W2NbC2Si (Cm)

W2NbC2Si was built from W2MoC2Si (Cm; itself made from WC by substitution) by replacing Mo by Nb.

Method
PBEsol: plane-wave DFT, gave the structure

Computing times, on virtual CPUs of a shared AMD EPYC server
Method | k-points | One run
PBEsol | 13×13×6 | 78 s on 1 CPU
r2SCAN+D3(BJ) | 13×13×6 | 70 s on 1 CPU
HSE06 | 11×11×5 | 61 s on 4 CPUs
HSEsol+SOC | 11×11×5 | 2.3 min on 16 CPUs
PBEsol+DMFT (w2dynamics) | 12×12×6 | not given
One run is the wall time to compute the 6-atom cell from scratch, at fixed geometry with those k-points, plus any analysis of its bands, orbitals and charges, which differs between methods. DMFT's k-points and times are for primitive cells, which can have fewer atoms, and one run covers its bands and all the iterations of its loop.

The formation energy's elemental references include diamond-cubic C. The plasma energy is the unscreened one, from the bands' slopes on the Fermi surface, which was sampled on a fine grid of its own, and not on the k-mesh. It is not the plasmon's energy, which is shifted by transitions between bands. Among metals that have been measured, Drude fits to optical data mostly come within 10% of such values for simple and noble metals. They are up to about 40% lower for transition metals and their compounds, and lower still for strongly correlated ones. The mean over directions is a root mean square. Spin-orbit coupling can matter with W: in tests on metals with 5d elements, it lowered the plasma energy by 5% typically and 17% at most. The product ρλ of resistivity and mean free path follows from the Fermi surface alone, which was sampled on a fine grid of its own, and not on the k-mesh. It assumes one mean free path λ for all electrons, and gives neither ρ nor λ by itself. The smaller it is, the less resistivity a thin film's or wire's surfaces add. As a guide to real films it is rough: among metals that have been measured, fits to resistivity against thickness match it for some, and are larger for most, at times tenfold. The mean over directions is a harmonic one. Spin-orbit coupling can matter with W: in tests on W and Pt, it raised ρλ by 10 to 25%.

Structure
Monoclinic, Cm (No. 8), with a = 8.255 Å, b = 2.960 Å, c = 6.104 Å, β = 99.2°
C 2a (0.935, 0, 0.601), 2a (0.623, 0, 0.287)
Si 2a (0.289, 0, 0.925)
Nb 2a (0.023, 0, 0.028)
W 2a (0.638, 0, 0.637), 2a (0.326, 0, 0.355)

Properties
Method | Formation energy (eV/atom) | Volume per atom (Å³) | Drude plasma energy (mean over directions), in eV | Resistivity times mean free path, ρλ (mean over directions), in 10⁻¹⁶ Ω m²
PBEsol | 0.093 | 12.27 | 3.31 | 14.1

It has no band gap in PBEsol, and the states at the Fermi level are mainly W d and Nb d. It has none in HSE06 or HSEsol+SOC either. The machine-learned potential SevenNet-l3i5 has no result, as it relaxes the crystal to another structure. Dynamical mean-field theory (PBEsol+DMFT in w2dynamics; U = 3 eV and J = 0.48 eV on Nb d) describes the paramagnet at 600 K. Such results depend on U and J. The paramagnet is a Fermi liquid. It has a mass enhancement of 1.0 and no large unscreened d moment.

Stability
At 0 K, PBEsol finds no imaginary vibration in a supercell of 300 atoms. In PBEsol it is unstable against its elements.